Monoclinic CuPS3 from first principles

CuPS3 was derived from CuPS3 (C2/m) by rearranging the P and Cu atoms into a pattern of space group C2/m.

Method
Structure relaxed by PBEsol in the program VASP. Relaxed separately: the machine-learned potential PET-MAD-S 1.6.

Computing times, on virtual CPUs of a shared Intel Xeon server
Method | k-points | One run
PBEsol (VASP) | 6×6×3 | 3.4 min on 8 CPUs
r2SCAN (VASP) | 6×6×3 | 6.1 min on 12 CPUs
HSE06 (VASP) | 3×3×2 | 13 min on 16 CPUs
PET-MAD-S 1.6 | n/a | under 1 s on 1 CPU
One run is the wall time to compute the 20-atom cell from scratch, at fixed geometry with those k-points, plus any analysis of its bands, orbitals and charges, which differs between methods.

An atom moved by 0.9 Å as the cell relaxed, so its bonds may not be those that it was built with. The cell's proportions changed by 23% as it relaxed. A machine-learned potential finds that this structure, once disturbed, distorts and gains at least 108 meV per atom. The formation energy's elemental references include orthorhombic P and the S8 molecule. The density of states is a broadened average over interpolated bands, and can be 20% or more from the value at the Fermi level itself.

Structure
data_CuPS3
_symmetry_space_group_name_H-M 'C2/m'
_symmetry_Int_Tables_number 12
_cell_length_a 13.681
_cell_length_b 6.269
_cell_length_c 9.403
_cell_angle_alpha 90
_cell_angle_beta 95.61
_cell_angle_gamma 90
loop_
_atom_site_label
_atom_site_fract_x
_atom_site_fract_y
_atom_site_fract_z
P1 0.1654 0 0.7787
Cu1 0.6494 0 0.3375
S1 0.2616 0.2469 0.2942
S2 0.8277 0 0.004
S3 0.4176 0 0.4619
S4 0.0126 0 0.7115
S5 0.5142 0 0.1586
Cu2 0 0.1918 0.5
P2 0 0.2465 0

Stability
At 0 K, PET-MAD-S 1.6 finds it unstable, with imaginary vibration at the zone centre (down to 134i cm⁻¹). In PBEsol another ordering, of space group C2/m, lies 178 meV/atom lower.

Properties
Method | Formation energy (eV/atom) | Volume per atom (Å³) | Density of states within 0.4 eV of E_F (states/eV per atom)
PBEsol | −0.029 | 20.07 | 0.36
PET-MAD-S 1.6 | −0.077 | 21.82 | n/a

It has no band gap in PBEsol, and the states at the Fermi level are mainly S p and Cu d.

Experiment
A sample of this composition has been made, with a cell that fits P42/mnm (Kuhn et al., 2016).